Crystal record: MgAu5As (P4/mmm)

MgAu5As was built from MgPt5As (P4/mmm) by replacing Pt by Au.

Our DFT code relaxed the cell in r2SCAN, with our DFT code's soft PAW datasets, plane waves to 500 eV, Gaussian smearing of 0.1 eV. A copy was also relaxed with the hybrid HSE06 (our DFT code), PBEsol (our DFT code) and the machine-learned potential MACE-MPA-0.

Computing times, on virtual CPUs of a shared AMD EPYC server
Method | k-points | One run
r2SCAN (our DFT code) | 9×9×5 | 39 s on 1 CPU
r2SCAN (VASP) | 9×9×5 | not given
PBEsol (our DFT code) | 9×9×5 | 30 s on 1 CPU
MN15-L (VASP) | 9×9×5 | not given
r2SCAN+D3(BJ) (our DFT code) | 9×9×5 | 69 s on 1 CPU
HSE06 (our DFT code) | 7×7×4 | 38 s on 4 CPUs
MACE-MPA-0 | n/a | under 1 s on 1 CPU
One run is the wall time to compute the 7-atom cell from scratch, at fixed geometry with those k-points, plus any analysis of its bands, orbitals and charges, which differs between methods.

HSE06 tends to make a metal's bands too wide and its moments too large, so a GGA is often nearer to measurement. The density of states is a broadened average over interpolated bands, and can be 20% or more from the value at the Fermi level itself.

{"space_group": "P4/mmm (No. 123)", "abc_angstrom": [4.136, 4.136, 7.602], "angles": [90, 90, 90], "sites": [["Mg", "1a", 0, 0, 0], ["As", "1d", 0.5, 0.5, 0.5], ["Au", "1c", 0.5, 0.5, 0], ["Au", "4i", 0, 0.5, 0.2637]]}

At 0 K, r2SCAN finds no imaginary vibration at the zone centre, though MACE-MPA-0 finds a vibration that is very soft or unstable.

Formation energy (eV/atom): r2SCAN gives −0.139, HSE06 gives −0.136, PBEsol gives −0.152, MACE-MPA-0 gives −0.158
Volume per atom (Å³): r2SCAN gives 18.58, HSE06 gives 18.62, PBEsol gives 18.13, MACE-MPA-0 gives 19.23
Bulk modulus (GPa): HSE06 gives 108, PBEsol gives 122, MACE-MPA-0 gives 91
Density of states at E_F (states/eV per atom): r2SCAN gives 0.30, HSE06 gives 0.28, PBEsol gives 0.31
Highest phonon at Γ (cm⁻¹): r2SCAN gives 219, HSE06 gives 223, PBEsol gives 230, MACE-MPA-0 gives 202

It has no band gap in r2SCAN. It has none in HSE06 either. With 12×12×7 k-points in place of 9×9×5, r2SCAN gives a density of states at E_F of 0.35 states/eV per atom.